Relaxed structures: Ba2LaZrO6

One point defect at a time was put into Ba2LaZrO6: O vacancy (3-fold site); O vacancy (4-fold site); La-on-Ba antisite. The perfect cell has 30 atoms. Its lattice was held, and the atoms relaxed.

Ba2LaZrO6 (C2/m), relaxed in PBEsol:
{"group": "C2/m", "cell": {"a": 10.574, "b": 6.106, "c": 6.192, "beta": 124.87}, "sites": [["Ba", "4i", 0.2475, 0, 0.7359], ["La", "2a", 0, 0, 0], ["O", "4i", 0.2332, 0.5, 0.8192], ["O", "8j", 0.0501, 0.261, 0.3174], ["Zr", "2d", 0, 0.5, 0.5]]}

A neutral O vacancy (3-fold site) in Ba2LaZrO6 (C2/m), 30-atom cell, relaxed in r2SCAN:
29
Lattice="-3.5717 0 5.1195 7.1057 0 5.114 -5.3387 9.2493 0.0028" pbc="T T T"
Ba -3.565 6.012 1.318
O -0.66 4.549 1.528
O -0.515 1.584 1.684
Zr -1.749 3.066 2.557
Zr 3.643 0 2.767
O 2.244 1.412 3.287
O -3.095 7.838 3.29
O -2.918 4.549 3.506
O -2.829 1.573 3.632
Ba 0.019 0 3.768
Ba 0.053 6.002 3.793
O -0.389 3.243 4.154
O -5.727 6.006 4.156
O 4.888 0 4.296
La 1.782 3.008 5.083
La -3.557 6.241 5.086
La 7.01 0 5.151
O 3.948 2.941 6.095
O -1.391 6.309 6.097
Ba -1.798 3.237 6.434
Ba 3.528 0 6.625
O 0.934 1.386 6.609
O 1.107 4.7 6.645
O -4.405 7.863 6.612
O 1.252 7.666 6.801
Zr 0.018 6.183 7.674
O -1.151 4.7 8.623
O -1.062 7.676 8.749
Ba 1.82 3.248 8.909

A neutral O vacancy (3-fold site) in Ba2LaZrO6 (C2/m), 30-atom cell, relaxed in PBEsol:
29
Lattice="-3.5372 0 5.0821 7.0364 0 5.076 -5.2868 9.1594 0.0031" pbc="T T T"
Ba -3.535 5.952 1.315
O -0.628 4.51 1.53
O -0.491 1.563 1.679
Zr -1.734 3.036 2.534
Zr 3.613 0 2.758
O 2.206 1.404 3.253
O -3.081 7.755 3.256
O -2.906 4.512 3.468
O -2.837 1.557 3.582
Ba 0.026 0 3.721
Ba 0.052 5.945 3.749
O -0.397 3.202 4.143
O -5.684 5.958 4.147
O 4.821 0 4.305
La 1.765 2.978 5.044
La -3.522 6.182 5.047
La 6.942 0 5.109
O 3.924 2.93 6.021
O -1.363 6.23 6.024
Ba -1.786 3.208 6.394
Ba 3.47 0 6.58
O 0.968 1.383 6.594
O 1.121 4.65 6.609
O -4.319 7.776 6.597
O 1.259 7.596 6.758
Zr 0.016 6.123 7.613
O -1.156 4.648 8.547
O -1.088 7.602 8.661
Ba 1.802 3.215 8.828

A neutral O vacancy (4-fold site) in Ba2LaZrO6 (C2/m), 30-atom cell, relaxed in r2SCAN:
29
Lattice="-3.5717 0 5.1195 7.1057 0 5.114 -5.3387 9.2493 0.0028" pbc="T T T"
Ba -3.651 6.12 1.281
O -0.626 1.818 1.495
O -0.918 4.821 1.599
Zr -1.803 3.184 2.609
O 2.467 1.636 3.223
O -2.357 7.562 3.385
O -2.56 1.491 3.588
O -3.082 4.463 3.744
Ba -0.171 0.08 3.763
O 2.535 4.74 3.854
O 5.021 0.348 3.955
Ba 0.046 6.081 4.005
O -0.361 3.294 4.146
O -5.685 6.48 4.111
La -3.555 6.256 5.03
La -3.559 0.034 5.126
La 1.723 2.953 5.175
O 1.232 0.605 6.122
O -6.767 8.884 6.118
O 3.815 2.955 6.247
O -1.557 6.046 6.234
Ba -1.941 3.327 6.432
Ba 3.804 0.093 6.513
O 0.903 7.612 6.568
O 0.986 4.563 6.812
Zr -0.073 0.098 7.646
Zr -0.059 6.155 7.756
O -1.285 7.626 8.614
Ba 1.702 3.138 9.09

A neutral O vacancy (4-fold site) in Ba2LaZrO6 (C2/m), 30-atom cell, relaxed in PBEsol:
29
Lattice="-3.5372 0 5.0821 7.0364 0 5.076 -5.2868 9.1594 0.0031" pbc="T T T"
Ba -3.614 6.066 1.28
O -0.599 1.81 1.478
O -0.888 4.788 1.606
Zr -1.785 3.157 2.592
O 2.406 1.611 3.191
O -2.328 7.465 3.345
O -2.517 1.445 3.541
Ba -0.162 0.085 3.733
O -3.073 4.416 3.719
O 2.502 4.672 3.808
O 4.959 0.375 3.944
Ba 0.043 6.011 3.972
O -0.37 3.266 4.143
O -5.644 6.418 4.11
La -3.52 6.209 4.999
La -3.525 0.036 5.084
La 1.702 2.916 5.142
O -6.694 8.785 6.05
O 1.233 0.596 6.074
O 3.784 2.928 6.189
O -1.524 5.984 6.161
Ba -1.923 3.306 6.393
Ba 3.777 0.095 6.463
O 0.912 7.56 6.545
O 0.996 4.52 6.766
Zr -0.074 0.093 7.586
Zr -0.059 6.097 7.702
O -1.317 7.543 8.539
Ba 1.671 3.119 9.024

A neutral La-on-Ba antisite in Ba2LaZrO6 (C2/m), 30-atom cell, relaxed in r2SCAN:
30
Lattice="-3.5717 0 5.1195 7.1057 0 5.114 -5.3387 9.2493 0.0028" pbc="T T T"
Ba -3.562 6.287 1.318
O -0.559 4.374 1.437
O -0.56 1.433 1.876
Zr -1.776 3.068 2.547
Zr 3.532 0 2.57
O -2.819 4.664 3.396
O 2.113 1.33 3.495
O -3.226 7.919 3.498
O -2.989 1.694 3.622
La 0.044 0 3.719
Ba 0.036 6.035 3.761
O 4.836 0 4.189
O -0.398 3.147 4.166
O -5.737 6.102 4.169
La 7.052 0 5.113
La 1.809 3.079 5.119
La -3.529 6.17 5.122
O -1.241 0 5.838
O 4.004 2.859 6.046
O -1.334 6.39 6.049
Ba -1.795 2.963 6.435
Ba 3.504 0 6.512
O 1.208 4.876 6.554
O 1.035 1.551 6.819
O -4.304 7.698 6.822
O 1.207 7.816 6.992
Zr -0.009 6.182 7.664
O -1.052 4.586 8.513
O -1.222 7.555 8.738
Ba 1.803 3.214 8.878

A neutral La-on-Ba antisite in Ba2LaZrO6 (C2/m), 30-atom cell, relaxed in PBEsol:
30
Lattice="-3.5372 0 5.0821 7.0364 0 5.076 -5.2868 9.1594 0.0031" pbc="T T T"
Ba -3.53 6.232 1.316
O -0.532 4.34 1.442
O -0.54 1.419 1.861
Zr -1.76 3.038 2.527
Zr 3.499 0 2.555
O -2.814 4.625 3.359
O 2.08 1.321 3.466
O -3.207 7.838 3.469
O -2.976 1.67 3.58
La 0.041 0 3.693
Ba 0.04 5.972 3.724
O 4.782 0 4.179
O -0.403 3.113 4.153
O -5.689 6.046 4.156
La 6.982 0 5.077
La 1.792 3.049 5.08
La -3.494 6.111 5.084
O -1.23 0 5.791
O 3.976 2.826 5.979
O -1.311 6.334 5.982
Ba -1.78 2.928 6.395
Ba 3.466 0 6.47
O 1.218 4.82 6.521
O 1.04 1.545 6.779
O -4.247 7.614 6.782
O 1.21 7.74 6.94
Zr -0.01 6.121 7.606
O -1.064 4.534 8.438
O -1.227 7.489 8.659
Ba 1.79 3.187 8.803
